Relaxed structures: Pd2In3

In Pd2In3, every In atom was replaced by Al or Ag. Each began in the structure of Pd2In3, and the atoms and the lattice relaxed within its symmetry.

Pd2Ag3 (P-3m1), relaxed in PBEsol (our DFT code):
{"group": "P-3m1", "cell": {"a": 4.377, "c": 5.365}, "sites": [["Ag", "1a", 0, 0, 0], ["Ag", "2d", "1/3", "2/3", 0.6392], ["Pd", "2d", "1/3", "2/3", 0.1432]]}

Pd2Ag3 (P-3m1), relaxed in PBE (VASP):
{"group": "P-3m1", "cell": {"a": 4.47, "c": 5.476}, "sites": [["Ag", "1a", 0, 0, 0], ["Ag", "2d", "1/3", "2/3", 0.6393], ["Pd", "2d", "1/3", "2/3", 0.1424]]}
